Relaxed structures: NaSbSe2

In NaSbSe2, every Na atom was replaced by Li or Hg. Each began in the structure of NaSbSe2, and the atoms and the lattice relaxed within its symmetry.

NaSbSe2 (R-3m), relaxed in PBE (VASP):
{"group": "R-3m", "cell": {"a": 4.149, "c": 21.318}, "sites": [["Na", "3b", 0, 0, 0.5], ["Sb", "3a", 0, 0, 0], ["Se", "6c", 0, 0, 0.2558]]}

NaSbSe2 (R-3m), relaxed in WC (SIESTA):
{"group": "R-3m", "cell": {"a": 4.119, "c": 21.109}, "sites": [["Na", "3b", 0, 0, 0.5], ["Sb", "3a", 0, 0, 0], ["Se", "6c", 0, 0, 0.2547]]}

LiSbSe2 (R-3m), relaxed in PBE (VASP):
{"group": "R-3m", "cell": {"a": 4.062, "c": 19.703}, "sites": [["Li", "3b", 0, 0, 0.5], ["Sb", "3a", 0, 0, 0], ["Se", "6c", 0, 0, 0.2469]]}

LiSbSe2 (R-3m), relaxed in WC (SIESTA):
{"group": "R-3m", "cell": {"a": 4.041, "c": 19.347}, "sites": [["Li", "3b", 0, 0, 0.5], ["Sb", "3a", 0, 0, 0], ["Se", "6c", 0, 0, 0.2451]]}

HgSbSe2 (R-3m), unstable to distortion according to a learned potential, relaxed in PBEsol (our DFT code):
{"group": "R-3m", "cell": {"a": 4.138, "c": 20.031}, "sites": [["Hg", "3b", 0, 0, 0.5], ["Sb", "3a", 0, 0, 0], ["Se", "6c", 0, 0, 0.2523]]}

HgSbSe2 (R-3m), unstable to distortion according to a learned potential, relaxed in r2SCAN (VASP):
{"group": "R-3m", "cell": {"a": 4.146, "c": 20.873}, "sites": [["Hg", "3b", 0, 0, 0.5], ["Sb", "3a", 0, 0, 0], ["Se", "6c", 0, 0, 0.2548]]}

HgSbSe2 (R-3m), held on the lattice of NaSbSe2, relaxed in PBEsol (our DFT code):
{"group": "R-3m", "cell": {"a": 4.088, "c": 21.017}, "sites": [["Hg", "3b", 0, 0, 0.5], ["Sb", "3a", 0, 0, 0], ["Se", "6c", 0, 0, 0.2535]]}

HgSbSe2 (R-3m), held on the lattice of NaSbSe2, relaxed in PBE (VASP):
{"group": "R-3m", "cell": {"a": 4.15, "c": 21.316}, "sites": [["Hg", "3b", 0, 0, 0.5], ["Sb", "3a", 0, 0, 0], ["Se", "6c", 0, 0, 0.2554]]}

HgSbSe2 (R-3m), held on the lattice of NaSbSe2, relaxed in r2SCAN (VASP):
{"group": "R-3m", "cell": {"a": 4.117, "c": 21.068}, "sites": [["Hg", "3b", 0, 0, 0.5], ["Sb", "3a", 0, 0, 0], ["Se", "6c", 0, 0, 0.2549]]}
